Relaxed structures from a DFT study of B on Ta's site in Ta3N5 (Cmcm)

They can include metastable forms and reference structures, such as a clean host or a free molecule. Learned potentials proposed many of the starting structures, and made any amorphous part.

A periodic cell (BN100Ta59, charge +1, atomic moments summing to 0.7 μB), relaxed in r2SCAN:
160
Lattice="5.8084 -5.1308 10.2984 5.8084 -5.1308 -10.2984 13.553 5.1308 0" pbc="T T T"
Ta 15.482 -1.37 -9.692
N 13.546 -1.95 -9.537
N 5.785 -4.65 -9.084
Ta 9.663 -3.1 -7.73
Ta 13.524 -3.112 -7.735
N 11.594 -2.415 -7.726
N 15.47 -2.444 -7.736
N 9.667 -4.635 -6.384
N 13.544 -4.641 -6.388
N 15.487 0.492 -6.379
N 6.202 -4.584 -6.319
N 17.412 -1.889 -5.956
Ta 19.384 -1.339 -6.002
N 9.651 -1.961 -5.898
N 13.533 -1.965 -5.92
N 21.32 -1.94 -5.937
Ta 9.697 -6.474 -5.773
N 5.826 -2.147 -5.824
Ta 11.596 -1.358 -5.768
Ta 15.468 -1.352 -5.781
Ta 7.733 -1.346 -5.779
B 6.236 -3.553 -5.14
Ta 9.587 -3.748 -4.534
Ta 13.526 -3.745 -4.545
Ta 17.439 -3.663 -4.537
Ta 15.495 1.352 -4.508
N 7.603 -3.227 -4.439
N 11.593 -3.158 -4.411
N 15.507 -3.158 -4.406
N 19.362 -2.775 -4.389
N 13.542 1.981 -4.402
N 5.045 -4.135 -4.347
N 3.966 -3.361 -4.299
N 9.665 -5.611 -3.937
N 13.551 -5.603 -3.94
N 7.758 -0.471 -3.942
N 11.589 -0.469 -3.932
N 15.443 -0.492 -3.931
N 11.619 -7.825 -2.592
Ta 9.691 -7.136 -2.576
Ta 13.565 -7.132 -2.594
N 9.648 -2.724 -2.623
N 13.54 -2.693 -2.598
Ta 3.899 -1.976 -2.552
Ta 7.679 -2.018 -2.618
Ta 11.582 -2.024 -2.611
Ta 15.466 -2.017 -2.571
N 15.485 2.432 -2.605
N 11.604 2.454 -2.587
Ta 13.558 3.12 -2.607
N 17.407 -2.696 -2.547
N 21.305 -2.689 -2.548
N 5.79 -2.493 -2.39
Ta 19.351 -2.095 -2.365
N 19.366 -0.472 -1.31
N 9.689 -5.614 -1.229
N 13.55 -5.593 -1.245
N 17.392 -5.593 -1.225
N 21.322 -5.597 -1.227
N 3.853 -0.461 -1.215
N 7.758 -0.471 -1.236
N 11.6 -0.469 -1.245
N 15.483 -0.482 -1.23
N 9.701 -8.29 -0.761
N 13.561 -8.268 -0.777
N 7.755 -3.159 -0.768
N 15.461 -3.154 -0.751
N 19.359 -3.2 -0.75
N 11.599 -3.135 -0.787
N 9.671 1.996 -0.774
N 13.544 1.994 -0.781
Ta 5.803 -3.698 -0.681
N 3.844 -3.163 -0.743
Ta 11.639 -8.873 -0.634
Ta 9.667 -3.753 -0.635
Ta 17.36 -3.767 -0.59
Ta 21.358 -3.767 -0.595
Ta 13.52 -3.749 -0.629
Ta 7.739 1.369 -0.637
Ta 11.604 1.378 -0.646
Ta 15.482 1.376 -0.641
Ta 9.694 -6.482 0.619
Ta 13.555 -6.475 0.604
Ta 17.418 -6.493 0.619
Ta 3.867 -1.355 0.614
Ta 7.748 -1.359 0.593
Ta 15.478 -1.352 0.623
Ta 11.607 -1.346 0.599
Ta 13.548 3.768 0.551
N 11.627 -7.097 0.743
N 15.485 -7.091 0.748
N 5.809 -1.972 0.738
Ta 19.369 -1.346 0.666
N 9.68 -1.967 0.757
N 17.429 -1.951 0.759
N 21.307 -1.959 0.758
N 13.542 -1.946 0.752
N 11.617 3.175 0.755
N 15.479 3.176 0.755
N 5.818 -4.641 1.193
N 9.687 -4.637 1.217
N 13.53 -4.624 1.213
N 17.4 -4.637 1.235
N 21.321 -4.644 1.233
N 3.867 0.497 1.225
N 7.725 0.493 1.212
N 11.598 0.505 1.212
N 15.477 0.5 1.218
Ta 11.66 -8.274 2.538
N 9.714 -7.569 2.571
N 13.553 -7.496 2.554
Ta 5.832 -3.118 2.556
Ta 9.7 -3.103 2.568
Ta 13.537 -3.086 2.567
Ta 17.412 -3.087 2.584
Ta 21.325 -3.104 2.582
N 3.885 -2.446 2.554
N 7.755 -2.436 2.567
N 11.617 -2.39 2.572
N 15.483 -2.41 2.572
N 19.379 -2.402 2.566
Ta 11.57 2.038 2.557
Ta 15.536 2.029 2.556
N 13.556 2.784 2.58
N 9.798 -4.664 3.913
N 5.834 -4.647 3.909
N 13.498 -4.627 3.913
N 17.412 -4.627 3.92
N 11.653 0.538 3.928
N 15.447 0.529 3.929
N 5.811 -1.97 4.372
N 9.69 -1.961 4.387
N 21.348 -1.983 4.421
N 13.548 -1.941 4.382
N 17.425 -1.93 4.381
Ta 9.729 -6.515 4.514
Ta 7.751 -1.36 4.519
Ta 19.381 -1.368 4.532
Ta 11.626 -1.317 4.542
Ta 15.477 -1.321 4.541
Ta 5.814 -3.75 5.747
Ta 9.692 -3.767 5.755
Ta 13.548 -3.74 5.758
Ta 17.415 -3.743 5.761
Ta 15.471 1.46 5.767
N 3.852 -3.165 5.901
N 7.752 -3.162 5.893
N 11.617 -3.125 5.904
N 15.481 -3.121 5.895
N 9.635 -5.634 6.349
N 19.368 -0.471 6.361
N 11.69 -0.409 6.373
N 15.41 -0.417 6.372
N 9.687 -2.684 7.707
N 13.548 -2.676 7.711
Ta 11.622 -1.98 7.709
Ta 15.482 -1.985 7.706
N 19.384 -0.461 9.047
N 11.617 -3.131 9.524
Ta 9.687 -3.74 9.677

A periodic cell (BN100Ta59, charge +3, atomic moments summing to 0.7 μB), relaxed in r2SCAN:
160
Lattice="5.8084 -5.1308 10.2984 5.8084 -5.1308 -10.2984 13.553 5.1308 0" pbc="T T T"
Ta 15.491 -1.368 -9.685
N 13.556 -1.952 -9.529
N 5.79 -4.661 -9.042
Ta 9.662 -3.095 -7.703
Ta 13.53 -3.121 -7.727
N 11.595 -2.421 -7.719
N 15.475 -2.44 -7.727
N 13.557 -4.662 -6.379
N 9.678 -4.634 -6.362
N 15.556 0.486 -6.343
N 6.104 -4.566 -6.16
N 13.527 -1.99 -5.918
N 9.656 -1.944 -5.886
N 17.403 -1.922 -5.924
N 21.318 -1.935 -5.913
Ta 19.381 -1.365 -5.924
Ta 9.701 -6.481 -5.752
N 5.82 -2.164 -5.774
Ta 11.611 -1.362 -5.768
Ta 15.461 -1.375 -5.786
Ta 7.772 -1.297 -5.779
B 6.47 -3.447 -5.315
Ta 9.64 -3.761 -4.518
Ta 13.535 -3.764 -4.536
Ta 17.431 -3.692 -4.523
N 7.625 -3.223 -4.455
Ta 15.36 1.335 -4.453
N 11.596 -3.161 -4.4
N 15.493 -3.172 -4.39
N 19.365 -2.877 -4.398
N 13.538 1.906 -4.395
N 9.684 -5.61 -3.917
N 13.545 -5.62 -3.925
N 7.757 -0.464 -3.942
N 11.574 -0.477 -3.926
N 15.27 -0.529 -3.924
N 17.657 0.552 -3.881
N 18.453 -0.295 -3.847
N 15.585 2.436 -2.691
N 11.621 -7.847 -2.565
Ta 9.676 -7.144 -2.568
Ta 13.562 -7.138 -2.574
N 9.631 -2.711 -2.619
N 13.526 -2.72 -2.579
N 17.396 -2.715 -2.552
N 21.286 -2.662 -2.553
Ta 7.655 -2.005 -2.609
Ta 11.577 -2.025 -2.597
Ta 15.442 -2.041 -2.563
N 11.637 2.485 -2.589
Ta 13.576 3.135 -2.575
N 5.743 -2.533 -2.449
Ta 19.326 -2.041 -2.413
Ta 3.916 -1.837 -2.411
N 19.416 -0.452 -1.259
N 9.68 -5.604 -1.227
N 13.548 -5.598 -1.222
N 17.4 -5.592 -1.21
N 21.312 -5.59 -1.215
N 7.722 -0.466 -1.243
N 11.615 -0.463 -1.241
N 15.542 -0.485 -1.226
N 3.878 -0.425 -1.155
N 9.692 -8.291 -0.758
N 13.556 -8.268 -0.751
N 19.354 -3.158 -0.765
N 7.734 -3.138 -0.775
N 11.59 -3.134 -0.775
N 9.691 1.99 -0.775
N 13.587 1.996 -0.791
Ta 5.801 -3.7 -0.651
N 15.464 -3.15 -0.731
N 3.846 -3.128 -0.686
Ta 11.637 -8.866 -0.632
Ta 17.382 -3.758 -0.593
Ta 21.332 -3.75 -0.593
Ta 9.66 -3.739 -0.639
Ta 13.519 -3.747 -0.618
Ta 15.513 1.35 -0.6
Ta 7.745 1.38 -0.633
Ta 11.625 1.382 -0.638
Ta 9.678 -6.468 0.6
Ta 13.549 -6.461 0.627
Ta 17.438 -6.479 0.637
Ta 15.496 -1.37 0.63
Ta 7.739 -1.349 0.597
Ta 11.616 -1.34 0.603
Ta 13.556 3.756 0.582
N 9.676 -1.954 0.75
Ta 3.863 -1.36 0.71
Ta 19.385 -1.341 0.657
N 11.618 -7.104 0.757
N 15.485 -7.084 0.766
N 5.806 -1.955 0.773
N 17.448 -1.95 0.783
N 21.313 -1.962 0.773
N 13.55 -1.944 0.758
N 11.628 3.172 0.762
N 15.479 3.178 0.801
N 5.807 -4.632 1.216
N 9.674 -4.625 1.215
N 13.517 -4.618 1.232
N 17.425 -4.628 1.245
N 21.309 -4.641 1.241
N 7.74 0.496 1.21
N 11.626 0.51 1.213
N 15.473 0.496 1.226
N 3.847 0.512 1.257
Ta 11.633 -8.278 2.506
Ta 9.693 -3.077 2.544
N 9.722 -7.561 2.57
N 13.535 -7.506 2.578
Ta 5.845 -3.115 2.57
Ta 13.539 -3.062 2.572
Ta 17.43 -3.082 2.595
Ta 21.339 -3.137 2.604
N 3.884 -2.438 2.582
N 7.757 -2.421 2.578
N 11.614 -2.378 2.576
N 15.496 -2.406 2.589
N 19.413 -2.412 2.601
Ta 11.58 2.025 2.576
Ta 15.515 2.024 2.587
N 13.549 2.775 2.613
N 5.874 -4.661 3.922
N 9.758 -4.643 3.893
N 13.502 -4.605 3.917
N 17.412 -4.628 3.931
N 11.613 0.515 3.931
N 15.465 0.522 3.94
Ta 9.745 -6.446 4.419
N 5.817 -1.993 4.401
N 9.688 -2.026 4.427
N 13.551 -1.939 4.398
N 17.452 -1.929 4.404
N 21.414 -2.024 4.498
Ta 7.753 -1.375 4.536
Ta 19.407 -1.365 4.52
Ta 11.621 -1.333 4.549
Ta 15.492 -1.328 4.544
Ta 5.819 -3.763 5.773
Ta 9.694 -3.768 5.8
Ta 17.375 -3.763 5.767
Ta 13.54 -3.723 5.78
Ta 15.476 1.437 5.786
N 3.864 -3.162 5.92
N 7.756 -3.189 5.925
N 11.613 -3.142 5.927
N 15.479 -3.118 5.911
N 9.716 -5.723 6.299
N 19.37 -0.499 6.364
N 11.677 -0.432 6.38
N 15.439 -0.427 6.381
N 9.686 -2.709 7.723
N 13.553 -2.666 7.723
Ta 11.626 -1.979 7.727
Ta 15.494 -1.975 7.724
N 19.409 -0.468 9.071
N 11.622 -3.125 9.543
Ta 9.69 -3.676 9.739

A periodic cell (BN50Ta29, charge +4), relaxed in HSE06:
80
Lattice="0 -10.2616 0 0 0 10.2984 -9.6807 -5.1308 0" pbc="T T T"
Ta -7.73 -11.631 0.592
Ta -3.89 -11.629 0.596
Ta -9.632 -6.484 0.624
Ta -5.766 -6.487 0.607
Ta -1.956 -6.504 0.697
N -9.675 -12.257 0.758
N -5.813 -12.251 0.75
N -7.713 -7.104 0.766
N -3.859 -7.107 0.805
N -1.919 -1.979 0.757
N -7.671 -9.777 1.201
N -3.851 -9.786 1.221
N -0.009 -9.795 1.229
N -5.853 -4.645 1.198
N -2.015 -4.626 1.244
Ta -9.661 -13.421 2.495
Ta -7.646 -8.255 2.541
N -7.763 -12.672 2.569
Ta -3.822 -8.295 2.615
N -5.741 -7.614 2.607
N -9.658 -7.489 2.558
N -1.889 -7.547 2.57
Ta -5.838 -3.123 2.556
Ta -2.001 -3.089 2.556
N -3.891 -2.444 2.578
N -7.846 -9.748 3.92
N -5.742 -4.656 3.907
N -1.812 -4.609 3.912
N -3.801 -9.79 3.961
N -9.395 -14.877 4.163
Ta -9.604 -6.55 4.283
N -5.837 -12.245 4.393
N -7.684 -7.095 4.358
Ta -1.853 -6.404 4.443
N -1.936 -1.976 4.393
N -9.676 -12.465 4.508
Ta -7.719 -11.583 4.508
Ta -3.885 -11.644 4.525
N -3.742 -7.166 4.505
Ta -5.744 -6.468 4.505
B -9.007 -13.731 4.965
N -7.849 -13.481 5.814
Ta -4.096 -8.895 5.819
Ta -7.835 -8.842 5.752
Ta -5.852 -3.771 5.772
Ta -1.937 -3.68 5.795
N -5.88 -8.36 5.894
N -9.674 -7.963 5.899
N -3.859 -3.19 5.898
N -7.832 -10.717 6.335
N -1.874 -5.666 6.293
N -5.831 -5.643 6.333
N -4.025 -10.783 6.369
N -1.706 -9.575 6.426
N -0.932 -10.331 6.546
N -3.783 -7.812 7.563
N -5.858 -13.005 7.654
Ta -7.833 -12.254 7.667
Ta -3.929 -12.299 7.698
N -7.716 -7.797 7.736
N -1.946 -2.698 7.725
Ta -5.779 -7.108 7.752
N -0.059 -7.648 7.864
Ta -9.661 -7.222 7.936
Ta -1.892 -6.926 7.875
N -9.649 -5.599 9.025
N -3.835 -10.753 9.077
N -7.715 -10.739 9.055
N -5.757 -5.617 9.075
N -1.914 -5.549 9.147
N -7.755 -13.398 9.509
N -9.66 -8.307 9.536
N -5.746 -8.281 9.505
N -3.904 -3.149 9.528
Ta -0.011 -8.803 9.626
N -1.96 -8.244 9.575
Ta -7.655 -8.916 9.665
Ta -3.836 -8.918 9.71
Ta -5.848 -3.745 9.669
Ta -2.007 -3.689 9.75

A periodic cell (BN50Ta29, charge +3, net moment 1 μB), relaxed in HSE06:
80
Lattice="0 -10.2616 0 0 0 10.2984 -9.6807 -5.1308 0" pbc="T T T"
Ta -7.733 -11.609 0.597
Ta -3.889 -11.627 0.598
Ta -9.64 -6.475 0.615
Ta -5.771 -6.488 0.602
Ta -1.952 -6.497 0.699
N -9.673 -12.23 0.76
N -5.814 -12.24 0.751
N -7.721 -7.091 0.77
N -3.865 -7.103 0.81
N -1.921 -1.972 0.759
N -7.71 -9.752 1.201
N -3.859 -9.782 1.218
N -0.02 -9.777 1.23
N -5.855 -4.643 1.2
N -1.996 -4.618 1.244
Ta -9.653 -13.412 2.495
N -7.752 -12.651 2.562
Ta -3.832 -8.288 2.62
Ta -7.678 -8.225 2.561
N -5.756 -7.608 2.617
N -1.888 -7.552 2.57
N -9.667 -7.441 2.598
Ta -5.837 -3.118 2.554
Ta -1.974 -3.076 2.566
N -3.889 -2.442 2.571
N -7.824 -9.733 3.92
N -5.752 -4.664 3.911
N -1.818 -4.625 3.908
N -3.801 -9.798 3.96
N -9.357 -14.834 4.128
N -5.836 -12.253 4.386
N -7.698 -7.079 4.388
Ta -9.624 -6.493 4.381
Ta -1.853 -6.418 4.447
N -1.95 -2.006 4.397
N -9.659 -12.428 4.505
Ta -3.886 -11.653 4.514
Ta -7.71 -11.566 4.511
N -3.745 -7.167 4.486
Ta -5.737 -6.484 4.517
B -9.008 -13.704 4.963
N -7.848 -13.466 5.819
Ta -4.031 -8.936 5.841
Ta -7.81 -8.831 5.767
Ta -5.854 -3.773 5.761
Ta -1.94 -3.7 5.797
N -5.839 -8.356 5.905
N -9.679 -8.025 5.906
N -3.867 -3.2 5.9
N -7.798 -10.709 6.338
N -1.885 -5.682 6.295
N -5.822 -5.638 6.342
N -4.09 -10.805 6.363
N -0.889 -10.586 6.412
N -1.676 -9.749 6.386
N -3.776 -7.826 7.587
N -5.861 -13.01 7.661
Ta -3.937 -12.312 7.703
Ta -7.83 -12.249 7.674
N -7.731 -7.768 7.724
Ta -5.778 -7.119 7.739
N -1.961 -2.733 7.727
N -0.052 -7.637 7.868
Ta -1.889 -6.946 7.876
Ta -0.015 -2.026 7.874
N -9.624 -5.572 9.045
N -3.842 -10.754 9.073
N -7.727 -10.717 9.056
N -5.758 -5.615 9.075
N -1.917 -5.553 9.143
N -7.751 -13.382 9.512
N -9.675 -8.261 9.517
N -5.76 -8.277 9.504
N -3.905 -3.146 9.535
Ta -0.01 -8.8 9.62
N -1.959 -8.239 9.591
Ta -7.689 -8.889 9.663
Ta -3.84 -8.915 9.702
Ta -5.848 -3.745 9.671
Ta -1.988 -3.686 9.738

A periodic cell (BN50Ta29, charge +2), relaxed in HSE06:
80
Lattice="0 -10.2616 0 0 0 10.2984 -9.6807 -5.1308 0" pbc="T T T"
Ta -7.717 -11.664 0.612
Ta -3.873 -11.652 0.612
Ta -9.655 -6.506 0.63
Ta -5.779 -6.524 0.62
Ta -1.935 -6.558 0.68
N -9.664 -12.285 0.752
N -5.797 -12.276 0.771
N -7.73 -7.126 0.776
N -3.859 -7.143 0.807
N -1.921 -2.016 0.777
N -7.691 -9.807 1.229
N -3.844 -9.813 1.23
N -0.004 -9.816 1.215
N -5.837 -4.678 1.219
N -1.98 -4.682 1.249
Ta -9.637 -13.437 2.543
N -7.743 -12.684 2.571
Ta -7.663 -8.28 2.568
Ta -3.835 -8.292 2.612
N -5.764 -7.633 2.602
N -1.885 -7.59 2.59
N -9.662 -7.502 2.58
Ta -5.836 -3.154 2.583
Ta -1.982 -3.147 2.584
N -3.883 -2.499 2.598
N -7.813 -9.768 3.946
N -5.793 -4.679 3.933
N -1.782 -4.654 3.946
N -3.848 -9.818 3.961
N -9.36 -14.876 4.057
Ta -9.632 -6.534 4.312
N -5.835 -12.272 4.412
N -3.798 -7.152 4.444
N -7.702 -7.113 4.37
N -1.935 -1.971 4.367
N -9.648 -12.416 4.471
Ta -3.883 -11.685 4.529
Ta -7.746 -11.612 4.545
Ta -5.754 -6.506 4.549
Ta -1.871 -6.496 4.537
B -9.222 -13.783 5.159
Ta -3.954 -8.972 5.805
Ta -7.78 -8.833 5.781
Ta -5.903 -3.776 5.778
Ta -1.93 -3.704 5.78
N -7.876 -13.498 5.866
N -0.794 -9.241 5.909
N -1.832 -8.547 5.878
N -5.842 -8.331 5.927
N -9.671 -7.938 5.922
N -3.851 -3.195 5.895
N -3.949 -10.802 6.384
N -7.801 -10.725 6.363
N -5.821 -5.645 6.365
N -1.91 -5.619 6.354
N -5.837 -13.019 7.671
Ta -7.809 -12.278 7.687
N -3.825 -7.843 7.663
Ta -5.768 -7.163 7.739
Ta -3.903 -2.076 7.714
N -7.727 -7.852 7.766
Ta -1.893 -7.028 7.806
N -1.949 -2.746 7.751
N -0.021 -7.632 7.927
Ta -9.677 -7.264 7.95
N -9.673 -5.631 9.001
N -7.691 -10.76 9.085
N -3.849 -10.789 9.09
N -5.775 -5.65 9.092
N -1.959 -5.62 9.125
N -7.732 -13.433 9.53
N -5.762 -8.31 9.539
N -3.896 -3.186 9.542
Ta -0.003 -8.835 9.624
N -9.674 -8.354 9.555
N -1.949 -8.293 9.573
Ta -7.666 -8.942 9.69
Ta -3.842 -8.937 9.696
Ta -5.837 -3.791 9.687
Ta -2.006 -3.774 9.742

A periodic cell (BN50Ta29, charge +1, net moment 1 μB), relaxed in HSE06:
80
Lattice="0 -10.2616 0 0 0 10.2984 -9.6807 -5.1308 0" pbc="T T T"
Ta -7.723 -11.666 0.611
Ta -3.874 -11.655 0.612
Ta -9.667 -6.506 0.633
Ta -5.787 -6.526 0.622
N -9.668 -12.284 0.74
Ta -1.933 -6.55 0.655
N -5.8 -12.274 0.772
N -7.741 -7.125 0.778
N -3.863 -7.141 0.796
N -1.926 -2.009 0.784
N -7.707 -9.807 1.233
N -3.847 -9.813 1.23
N -0.022 -9.816 1.204
N -5.833 -4.677 1.221
N -1.977 -4.684 1.254
Ta -9.638 -13.445 2.551
N -7.748 -12.669 2.566
Ta -7.676 -8.276 2.572
Ta -3.836 -8.287 2.605
N -5.77 -7.627 2.597
N -1.888 -7.595 2.587
N -9.666 -7.509 2.586
Ta -5.838 -3.152 2.589
Ta -1.986 -3.143 2.582
N -3.892 -2.501 2.596
N -7.818 -9.769 3.944
N -5.804 -4.679 3.935
N -9.287 -14.878 3.995
N -3.852 -9.81 3.952
N -1.782 -4.656 3.951
Ta -9.636 -6.508 4.306
N -5.838 -12.261 4.411
N -7.708 -7.111 4.366
N -3.801 -7.138 4.434
N -1.938 -1.955 4.354
N -9.659 -12.427 4.473
Ta -3.881 -11.664 4.537
Ta -7.756 -11.617 4.545
Ta -1.871 -6.506 4.549
Ta -5.758 -6.518 4.562
B -9.255 -13.826 5.157
Ta -3.85 -8.944 5.809
Ta -7.753 -8.826 5.777
Ta -5.906 -3.772 5.77
Ta -1.928 -3.707 5.774
N -7.879 -13.5 5.86
N -5.825 -8.313 5.918
N -9.667 -7.932 5.921
N -3.85 -3.193 5.892
N -0.764 -9.263 5.952
N -1.839 -8.492 6.013
N -3.904 -10.79 6.381
N -7.79 -10.724 6.36
N -5.818 -5.638 6.373
N -1.922 -5.608 6.363
N -5.827 -13.011 7.669
Ta -7.802 -12.287 7.679
N -3.862 -7.838 7.703
Ta -5.777 -7.168 7.731
Ta -3.895 -2.07 7.713
N -7.735 -7.866 7.767
Ta -1.894 -7.106 7.757
N -1.945 -2.747 7.753
N -0.007 -7.634 7.934
Ta 0 -2.136 7.942
N -9.666 -5.642 9.002
N -7.691 -10.76 9.083
N -3.864 -10.785 9.09
N -5.794 -5.649 9.092
N -1.961 -5.627 9.119
N -7.726 -13.434 9.531
N -3.894 -3.185 9.54
Ta 0 -8.843 9.62
N -9.68 -8.355 9.557
N -5.776 -8.31 9.551
N -1.949 -8.306 9.558
Ta -7.674 -8.947 9.694
Ta -3.853 -8.927 9.693
Ta -5.832 -3.794 9.687
Ta -2.005 -3.804 9.727

A periodic cell (BN50Ta29), relaxed in HSE06:
80
Lattice="0 -10.2616 0 0 0 10.2984 -9.6807 -5.1308 0" pbc="T T T"
Ta -7.713 -11.649 0.617
Ta -3.876 -11.631 0.617
Ta -5.806 -6.508 0.619
Ta -1.961 -6.504 0.602
N -5.809 -12.248 0.749
N -0.004 -7.131 0.731
Ta -0.016 -1.39 0.677
N -7.748 -7.091 0.77
N -3.871 -7.117 0.771
N -1.959 -1.984 0.779
N -7.694 -9.805 1.233
N -3.871 -9.787 1.226
N -1.997 -4.681 1.244
N -5.831 -4.648 1.208
N -0.034 -9.809 1.29
Ta -7.714 -8.241 2.543
Ta -0.008 -8.239 2.494
N -0.006 -2.472 2.518
N -7.742 -12.64 2.551
Ta -3.867 -8.244 2.58
N -5.787 -7.579 2.559
N -1.902 -7.571 2.605
Ta -5.829 -3.116 2.57
Ta -1.994 -3.145 2.582
N -3.905 -2.466 2.566
N -3.882 -9.756 3.935
N -7.786 -9.725 3.935
N -5.834 -4.632 3.926
N -1.888 -4.659 3.96
N -9.408 -14.734 4.141
N -7.729 -7.074 4.298
Ta -9.647 -6.368 4.254
N -1.942 -1.92 4.293
N -5.804 -12.216 4.392
N -3.862 -7.077 4.37
N -9.595 -12.347 4.462
Ta -3.847 -11.588 4.534
Ta -7.672 -11.541 4.523
Ta -5.804 -6.479 4.526
Ta -1.899 -6.577 4.612
B -9.019 -13.626 4.978
Ta -1.963 -3.743 5.731
N -7.843 -13.436 5.824
Ta -7.717 -8.818 5.773
Ta -3.845 -8.847 5.796
Ta -5.84 -3.761 5.771
N -5.841 -8.248 5.897
N -2.026 -8.18 5.948
N -3.854 -3.175 5.892
N -0.006 -2.874 5.889
N -0.007 -1.365 6.16
N -7.749 -10.694 6.356
N -3.846 -10.745 6.366
N -5.81 -5.606 6.363
N -1.832 -5.567 6.398
N -5.835 -12.979 7.66
Ta -7.801 -12.266 7.695
Ta -3.874 -12.281 7.719
Ta -1.903 -7.172 7.666
N -7.753 -7.9 7.777
N -3.929 -7.848 7.753
Ta -5.813 -7.149 7.753
N -1.953 -2.737 7.783
N 0 -7.681 7.917
Ta -0.019 -2.075 7.985
N -7.727 -10.754 9.067
N -3.89 -10.755 9.079
N -5.818 -5.623 9.076
N -2.008 -5.623 9.101
N -0.004 -0.483 9.077
N -7.732 -13.418 9.533
N -1.961 -8.316 9.532
N -3.908 -3.152 9.532
Ta -0.022 -8.818 9.625
N -5.814 -8.28 9.572
Ta -7.722 -8.935 9.692
Ta -3.883 -8.899 9.68
Ta -5.832 -3.767 9.674
Ta -2.005 -3.798 9.694
N -0.013 -3.239 9.663

A periodic cell (BN50Ta29, charge -2), relaxed in HSE06:
80
Lattice="0 -10.2616 0 0 0 10.2984 -9.6807 -5.1308 0" pbc="T T T"
Ta -7.751 -11.654 0.613
Ta -3.884 -11.632 0.601
Ta -5.829 -6.509 0.615
Ta -1.952 -6.489 0.616
Ta -0.024 -1.352 0.616
N -5.812 -12.248 0.758
N -7.776 -7.105 0.764
N -3.896 -7.099 0.765
N -0.017 -7.099 0.789
N -1.955 -1.967 0.765
N -7.767 -9.793 1.212
N -3.905 -9.789 1.219
N -5.809 -4.653 1.205
N -1.931 -4.631 1.223
N -0.044 -9.797 1.292
N -5.837 -7.575 2.545
N -7.733 -12.716 2.555
Ta -7.763 -8.263 2.559
Ta -3.897 -8.257 2.57
Ta -0.016 -8.26 2.646
N -1.965 -7.629 2.579
Ta -5.832 -3.135 2.591
Ta -1.98 -3.123 2.592
N -3.894 -2.433 2.581
N -0.017 -2.428 2.586
N -7.721 -9.799 3.923
N -3.915 -9.78 3.93
N -5.837 -4.669 3.92
N -2.012 -4.612 3.954
N -9.411 -14.816 4.155
N -0.022 -6.918 4.209
N -5.836 -12.277 4.413
N -7.733 -7.165 4.356
N -3.907 -7.105 4.35
N -1.943 -1.895 4.375
Ta -7.809 -11.648 4.507
Ta -3.897 -11.616 4.546
Ta -9.662 -6.517 4.495
Ta -5.813 -6.517 4.529
Ta -1.906 -6.553 4.591
B -8.9 -14.65 5.538
Ta -7.745 -8.904 5.758
Ta -3.854 -8.841 5.768
Ta -5.858 -3.768 5.779
Ta -1.946 -3.747 5.75
N -7.881 -13.605 5.902
N -5.83 -8.289 5.911
N -9.677 -8.201 5.865
N -2.024 -8.141 5.93
N -3.877 -3.161 5.917
N -7.785 -10.792 6.348
N -9.311 -5.555 6.325
N -3.862 -10.729 6.365
N -5.803 -5.627 6.357
N -1.862 -5.561 6.404
N -5.836 -12.986 7.681
Ta -7.825 -12.314 7.713
Ta -3.859 -12.266 7.698
N -7.753 -7.856 7.713
Ta -5.809 -7.156 7.729
Ta -1.896 -7.159 7.678
Ta -9.624 -7.007 7.67
N -1.911 -2.595 7.71
N -3.916 -7.852 7.756
N -0.021 -7.682 7.946
N -7.762 -10.756 9.076
N -3.908 -10.736 9.074
N -5.824 -5.615 9.068
N -1.977 -5.592 9.108
N -0.028 -0.438 9.098
N -5.846 -8.282 9.547
N -3.874 -3.144 9.506
N -0.006 -3.123 9.513
N -7.737 -13.428 9.563
N -1.976 -8.289 9.562
Ta -7.788 -8.905 9.671
Ta -3.902 -8.882 9.677
Ta -0.04 -8.83 9.707
Ta -5.818 -3.758 9.666
Ta -1.931 -3.743 9.664

A periodic cell (BN50Ta29, charge +3, net moment 1 μB), relaxed in HSE06:
80
Lattice="0 -10.2616 0 0 0 10.2984 -9.6807 -5.1308 0" pbc="T T T"
Ta -7.738 -11.609 0.596
Ta -3.893 -11.629 0.599
Ta -9.645 -6.472 0.613
Ta -5.777 -6.485 0.603
Ta -1.957 -6.496 0.697
N -9.678 -12.229 0.758
N -5.819 -12.24 0.75
N -7.726 -7.089 0.768
N -3.87 -7.102 0.809
N -1.924 -1.969 0.756
N -3.864 -9.781 1.217
N -0.024 -9.775 1.231
N -7.716 -9.75 1.2
N -5.857 -4.641 1.2
N -1.997 -4.617 1.24
Ta -9.658 -13.41 2.493
N -7.756 -12.647 2.562
Ta -3.838 -8.288 2.619
Ta -7.686 -8.221 2.559
N -5.762 -7.604 2.614
N -1.895 -7.553 2.57
N -9.674 -7.445 2.594
Ta -5.838 -3.116 2.555
Ta -1.977 -3.074 2.562
N -3.894 -2.441 2.569
N -7.828 -9.731 3.918
N -5.756 -4.662 3.91
N -1.824 -4.62 3.903
N -3.808 -9.797 3.955
N -9.36 -14.832 4.124
N -5.839 -12.251 4.389
N -7.704 -7.076 4.388
Ta -9.63 -6.491 4.376
Ta -1.855 -6.41 4.441
N -1.955 -2.008 4.396
N -9.665 -12.427 4.504
Ta -7.714 -11.567 4.505
Ta -3.888 -11.648 4.518
N -3.747 -7.169 4.491
Ta -5.744 -6.481 4.514
B -9.013 -13.702 4.962
N -7.852 -13.464 5.817
Ta -4.048 -8.922 5.834
Ta -7.824 -8.836 5.764
Ta -5.855 -3.768 5.765
Ta -1.943 -3.706 5.795
N -5.852 -8.362 5.904
N -3.87 -3.201 5.9
N -0.006 -2.9 5.904
N -7.802 -10.71 6.336
N -1.89 -5.686 6.295
N -5.827 -5.638 6.338
N -4.067 -10.8 6.362
N -0.863 -10.612 6.402
N -1.627 -9.751 6.418
N -3.778 -7.829 7.581
N -5.862 -13.008 7.661
Ta -3.935 -12.308 7.701
Ta -7.829 -12.248 7.673
N -7.734 -7.762 7.72
Ta -5.782 -7.116 7.741
N -1.963 -2.731 7.724
N -0.053 -7.634 7.87
Ta -1.892 -6.948 7.88
Ta -0.014 -2.03 7.871
N -9.63 -5.574 9.043
N -3.848 -10.753 9.073
N -7.731 -10.716 9.055
N -5.761 -5.615 9.072
N -1.922 -5.552 9.143
N -7.753 -13.381 9.513
N -9.677 -8.262 9.521
N -5.762 -8.275 9.503
N -3.907 -3.143 9.535
Ta -0.011 -8.803 9.621
N -1.962 -8.241 9.59
Ta -7.692 -8.89 9.664
Ta -3.844 -8.916 9.703
Ta -5.849 -3.744 9.671
Ta -1.991 -3.684 9.737
